Relaxed structures: Ca6As2Cl3Br3

Biaxial strain was applied to Ca6As2Cl3Br3 in the (001) plane. Positive strain is tensile. The atoms and the rest of the lattice relaxed, so that the only stress is the imposed one.

Ca6As2Cl3Br3 (Pmmm), -1.5% biaxial strain in the (001) plane, relaxed in PBEsol (GPAW):
{"group": "Pmmm", "cell": {"a": 5.637, "b": 5.749, "c": 11.61}, "sites": [["As", "1a", 0, 0, 0], ["As", "1c", 0, 0, 0.5], ["Br", "1h", 0.5, 0.5, 0.5], ["Br", "2r", 0, 0.5, 0.2498], ["Ca", "1b", 0.5, 0, 0], ["Ca", "1d", 0.5, 0, 0.5], ["Ca", "1e", 0, 0.5, 0], ["Ca", "1g", 0, 0.5, 0.5], ["Ca", "2q", 0, 0, 0.25], ["Cl", "1f", 0.5, 0.5, 0], ["Cl", "2s", 0.5, 0, 0.2498]]}

Ca6As2Cl3Br3 (Pmmm), -3% biaxial strain in the (001) plane, relaxed in PBEsol (GPAW):
{"group": "Pmmm", "cell": {"a": 5.551, "b": 5.661, "c": 11.656}, "sites": [["As", "1a", 0, 0, 0], ["As", "1c", 0, 0, 0.5], ["Br", "1h", 0.5, 0.5, 0.5], ["Br", "2r", 0, 0.5, 0.2498], ["Ca", "1b", 0.5, 0, 0], ["Ca", "1d", 0.5, 0, 0.5], ["Ca", "1e", 0, 0.5, 0], ["Ca", "1g", 0, 0.5, 0.5], ["Ca", "2q", 0, 0, 0.2499], ["Cl", "1f", 0.5, 0.5, 0], ["Cl", "2s", 0.5, 0, 0.2498]]}

Ca6As2Cl3Br3 (Pmmm), -4.5% biaxial strain in the (001) plane, relaxed in PBEsol (GPAW):
{"group": "Pmmm", "cell": {"a": 5.465, "b": 5.574, "c": 11.705}, "sites": [["As", "1a", 0, 0, 0], ["As", "1c", 0, 0, 0.5], ["Br", "1h", 0.5, 0.5, 0.5], ["Br", "2r", 0, 0.5, 0.2497], ["Ca", "1b", 0.5, 0, 0], ["Ca", "1d", 0.5, 0, 0.5], ["Ca", "1e", 0, 0.5, 0], ["Ca", "1g", 0, 0.5, 0.5], ["Ca", "2q", 0, 0, 0.2499], ["Cl", "1f", 0.5, 0.5, 0], ["Cl", "2s", 0.5, 0, 0.2498]]}

Ca6As2Cl3Br3 (Pmmm), -4.5% biaxial strain in the (001) plane, other dimensions held, relaxed in PBEsol (GPAW):
{"group": "Pmmm", "cell": {"a": 5.465, "b": 5.574, "c": 11.564}, "sites": [["As", "1a", 0, 0, 0], ["As", "1c", 0, 0, 0.5], ["Br", "1h", 0.5, 0.5, 0.5], ["Br", "2r", 0, 0.5, 0.2497], ["Ca", "1b", 0.5, 0, 0], ["Ca", "1d", 0.5, 0, 0.5], ["Ca", "1e", 0, 0.5, 0], ["Ca", "1g", 0, 0.5, 0.5], ["Ca", "2q", 0, 0, 0.2499], ["Cl", "1f", 0.5, 0.5, 0], ["Cl", "2s", 0.5, 0, 0.2498]]}
